Relaxed structures: MgCd6Se6Te

In MgCd6Se6Te, every Cd atom was replaced by Zn or Hg. Each began in the structure of MgCd6Se6Te, and the atoms and the lattice relaxed within its symmetry.

MgCd6Se6Te (R3m), relaxed in PBEsol (our DFT code):
{"group": "R3m", "cell": {"a": 4.332, "c": 74.278}, "sites": [["Cd", "3a", 0, 0, 0.1428], ["Cd", "3a", 0, 0, 0.2838], ["Cd", "3a", 0, 0, 0.4291], ["Cd", "3a", 0, 0, 0.57], ["Cd", "3a", 0, 0, 0.7155], ["Cd", "3a", 0, 0, 0.8564], ["Mg", "3a", 0, 0, 0.0027], ["Se", "3a", 0, 0, 0.0373], ["Se", "3a", 0, 0, 0.1782], ["Se", "3a", 0, 0, 0.4646], ["Se", "3a", 0, 0, 0.6055], ["Se", "3a", 0, 0, 0.7509], ["Se", "3a", 0, 0, 0.8918], ["Te", "3a", 0, 0, 0.3214]]}

MgCd6Se6Te (R3m), relaxed in LDA (CP2K):
{"group": "R3m", "cell": {"a": 4.306, "c": 73.755}, "sites": [["Cd", "3a", 0, 0, 0.1436], ["Cd", "3a", 0, 0, 0.2844], ["Cd", "3a", 0, 0, 0.4301], ["Cd", "3a", 0, 0, 0.5708], ["Cd", "3a", 0, 0, 0.7164], ["Cd", "3a", 0, 0, 0.8572], ["Mg", "3a", 0, 0, 0.9973], ["Se", "3a", 0, 0, 0.1082], ["Se", "3a", 0, 0, 0.249], ["Se", "3a", 0, 0, 0.3946], ["Se", "3a", 0, 0, 0.5353], ["Se", "3a", 0, 0, 0.8217], ["Se", "3a", 0, 0, 0.9626], ["Te", "3a", 0, 0, 0.6786]]}

MgZn6Se6Te (R3m), relaxed in PBEsol (our DFT code):
{"group": "R3m", "cell": {"a": 4.044, "c": 70.111}, "sites": [["Mg", "3a", 0, 0, 0.0034], ["Se", "3a", 0, 0, 0.0401], ["Se", "3a", 0, 0, 0.1781], ["Se", "3a", 0, 0, 0.4655], ["Se", "3a", 0, 0, 0.6033], ["Se", "3a", 0, 0, 0.7529], ["Se", "3a", 0, 0, 0.8907], ["Te", "3a", 0, 0, 0.3183], ["Zn", "3a", 0, 0, 0.1433], ["Zn", "3a", 0, 0, 0.2811], ["Zn", "3a", 0, 0, 0.4307], ["Zn", "3a", 0, 0, 0.5685], ["Zn", "3a", 0, 0, 0.7181], ["Zn", "3a", 0, 0, 0.8559]]}

MgHg6Se6Te (R3m), relaxed in PBEsol (our DFT code):
{"group": "R3m", "cell": {"a": 4.367, "c": 74.661}, "sites": [["Hg", "3a", 0, 0, 0.1436], ["Hg", "3a", 0, 0, 0.2849], ["Hg", "3a", 0, 0, 0.4298], ["Hg", "3a", 0, 0, 0.5712], ["Hg", "3a", 0, 0, 0.7157], ["Hg", "3a", 0, 0, 0.8574], ["Mg", "3a", 0, 0, 0.9974], ["Se", "3a", 0, 0, 0.108], ["Se", "3a", 0, 0, 0.2494], ["Se", "3a", 0, 0, 0.3942], ["Se", "3a", 0, 0, 0.5356], ["Se", "3a", 0, 0, 0.8218], ["Se", "3a", 0, 0, 0.963], ["Te", "3a", 0, 0, 0.6781]]}

MgHg6Se6Te (R3m), relaxed in LDA (CP2K):
{"group": "R3m", "cell": {"a": 4.335, "c": 74.073}, "sites": [["Hg", "3a", 0, 0, 0.1426], ["Hg", "3a", 0, 0, 0.284], ["Hg", "3a", 0, 0, 0.4289], ["Hg", "3a", 0, 0, 0.5701], ["Hg", "3a", 0, 0, 0.7152], ["Hg", "3a", 0, 0, 0.8564], ["Mg", "3a", 0, 0, 0.0026], ["Se", "3a", 0, 0, 0.0373], ["Se", "3a", 0, 0, 0.1782], ["Se", "3a", 0, 0, 0.4645], ["Se", "3a", 0, 0, 0.6057], ["Se", "3a", 0, 0, 0.7508], ["Se", "3a", 0, 0, 0.892], ["Te", "3a", 0, 0, 0.3218]]}

MgZn6Se6Te (R3m), held on the lattice of MgCd6Se6Te, relaxed in r2SCAN (our DFT code):
{"group": "R3m", "cell": {"a": 4.369, "c": 74.809}, "sites": [["Mg", "3a", 0, 0, 0.9974], ["Se", "3a", 0, 0, 0.1093], ["Se", "3a", 0, 0, 0.2473], ["Se", "3a", 0, 0, 0.3966], ["Se", "3a", 0, 0, 0.5347], ["Se", "3a", 0, 0, 0.822], ["Se", "3a", 0, 0, 0.9603], ["Te", "3a", 0, 0, 0.681], ["Zn", "3a", 0, 0, 0.1439], ["Zn", "3a", 0, 0, 0.2819], ["Zn", "3a", 0, 0, 0.4312], ["Zn", "3a", 0, 0, 0.5693], ["Zn", "3a", 0, 0, 0.7186], ["Zn", "3a", 0, 0, 0.8566]]}

MgZn6Se6Te (R3m), held on the lattice of MgCd6Se6Te, relaxed in PBEsol (our DFT code):
{"group": "R3m", "cell": {"a": 4.332, "c": 74.276}, "sites": [["Mg", "3a", 0, 0, 0.9972], ["Se", "3a", 0, 0, 0.1094], ["Se", "3a", 0, 0, 0.2472], ["Se", "3a", 0, 0, 0.3968], ["Se", "3a", 0, 0, 0.5346], ["Se", "3a", 0, 0, 0.822], ["Se", "3a", 0, 0, 0.9599], ["Te", "3a", 0, 0, 0.6813], ["Zn", "3a", 0, 0, 0.144], ["Zn", "3a", 0, 0, 0.2817], ["Zn", "3a", 0, 0, 0.4314], ["Zn", "3a", 0, 0, 0.5692], ["Zn", "3a", 0, 0, 0.7188], ["Zn", "3a", 0, 0, 0.8566]]}
